Crystal record: Mg2Cd4SeSTe4 (Cm)

Mg2Cd4SeSTe4 was built from PbCd2STe2 (P3m1; itself made from CdTe by substitution) by replacing Pb by Mg, then replacing 50% of the S by Se in an ordered pattern.

Method
The geometry is from HSE06 (our DFT code, 420 eV cutoff) under symmetry constraints. Values from r2SCAN (our DFT code) and the machine-learned potential MACE-MPA-0 follow a separate relaxation.

Computing times, on virtual CPUs of a shared AMD EPYC server
Method | k-points | One run
HSE06 (our DFT code) | 4×4×4 | 1.9 min on 6 CPUs
r2SCAN (our DFT code) | 5×5×5 | 2.4 min on 2 CPUs
revTPSS (VASP) | 5×5×5 | not given
MS-PBEl (VASP) | 5×5×5 | not given
LC-ωPBE (VASP) | 3×3×3 | not given
MACE-MPA-0 | n/a | under 1 s on 1 CPU
One run is the wall time to compute the 12-atom cell from scratch, at fixed geometry with those k-points, plus any analysis of its bands, orbitals and charges, which differs between methods. Semilocal runs correct the energies, forces and stresses of HSE06 (our DFT code) for a coarse k-mesh, and a single run's time leaves them out.

Spin-orbit coupling is left out of the properties listed below, though the crystal holds Te. The formation energy's elemental references include the S8 molecule. The HSE06 k-mesh is coarse, which can put its gap about 0.05 eV off.

Structure
The crystal is monoclinic (Cm). Its primitive cell in POSCAR format:
Mg2Cd4SeSTe4
1.0
-4.4677 0 0
0 7.7417 0.0001
2.2339 -3.8711 -10.9894
Se S Cd Te Mg
1 1 4 4 2
Direct
0.4633 0.1298 0.9265
0.9621 0.629 0.9241
0.3426 0.0077 0.6853
0.8452 0.5132 0.6904
0.6673 0.0016 0.3346
0.165 0.4976 0.33
0.6172 0.6193 0.2344
0.1176 0.1157 0.2352
0.7954 0.1305 0.5909
0.2944 0.6258 0.5888
0.9902 0.9793 0.9804
0.4897 0.5004 0.9794

Properties
Band gap (eV): HSE06 gives 1.63, r2SCAN gives 1.33
Formation energy (eV/atom): HSE06 gives −0.822, r2SCAN gives −0.824, MACE-MPA-0 gives −0.690
Volume per atom (Å³): HSE06 gives 31.67, r2SCAN gives 31.62, MACE-MPA-0 gives 32.96
Bulk modulus (GPa): MACE-MPA-0 gives 37

In HSE06 the gap is direct in this ordered cell. LC-ωPBE typically makes a semiconductor's gap 4.5 eV too wide. The hybrid LC-ωPBE in the program VASP disagrees on the band gap, giving 7.04 eV. OptB86b-vdW in the program VASP disagrees on the band gap, giving 0.76 eV.

Stability
At 0 K, HSE06 finds no imaginary vibration at the zone centre.